Relaxed structures: HfOS

Films of HfOS with (001) faces were cut to different thicknesses. Each has the bulk's composition, and bare surfaces. The in-plane lattice was held at the bulk's, and all atoms relaxed.

The (001) surface of HfOS (P213), 5.6 Å film, relaxed in PBEsol (VASP):
12
Lattice="5.6294 0 0 0 5.6294 0 0 0 17.8385" pbc="T T F"
O 2.324 2.324 6.786
S 0.834 4.698 6.964
Hf 2.631 0.53 7.328
O 3.812 4.676 7.998
S 4.808 1.874 8.202
Hf 2.479 3.271 8.514
Hf 5.294 5.173 9.325
S 1.993 0.941 9.636
O 0.997 3.768 9.84
Hf 5.446 2.284 10.511
S 3.649 3.746 10.875
O 5.139 0.491 11.053

The (001) surface of HfOS (P213), 8.4 Å film, relaxed in PBEsol (VASP):
18
Lattice="5.6294 0 0 0 5.6294 0 0 0 20.6533" pbc="T T F"
O 1.988 2.177 6.846
S 0.814 4.703 6.997
Hf 2.745 0.487 7.253
S 4.693 1.768 7.945
O 3.716 4.553 8.189
Hf 2.284 3.19 8.479
Hf 5.254 5.295 9.274
S 1.949 0.875 9.678
O 0.779 3.679 9.787
O 4.85 0.864 10.866
S 3.68 3.689 10.975
Hf 0.375 2.48 11.379
Hf 3.345 0.375 12.174
O 1.914 1.738 12.464
S 0.936 4.583 12.708
Hf 2.884 3.301 13.4
S 4.816 1.888 13.656
O 3.641 4.991 13.808

The (001) surface of HfOS (P213), 11.3 Å film, relaxed in PBEsol (VASP):
24
Lattice="5.6294 0 0 0 5.6294 0 0 0 23.468" pbc="T T F"
O 2.07 2.318 6.858
S 0.853 4.803 7.042
Hf 2.752 0.597 7.257
S 4.708 1.854 8.068
O 3.803 4.673 8.051
Hf 2.424 3.307 8.502
Hf 5.252 5.307 9.321
S 1.958 0.933 9.727
O 0.899 3.75 9.799
S 3.792 3.781 10.823
O 4.827 0.897 10.985
Hf 0.438 2.494 11.293
Hf 3.252 0.32 12.175
O 2.012 1.917 12.483
S 0.977 4.663 12.645
S 4.773 1.882 13.741
O 3.713 4.694 13.669
Hf 2.437 3.137 14.147
Hf 5.239 5.137 14.966
S 1.894 0.96 15.4
O 0.989 3.771 15.417
Hf 5.566 2.218 16.211
S 3.668 3.641 16.426
O 4.884 0.497 16.61
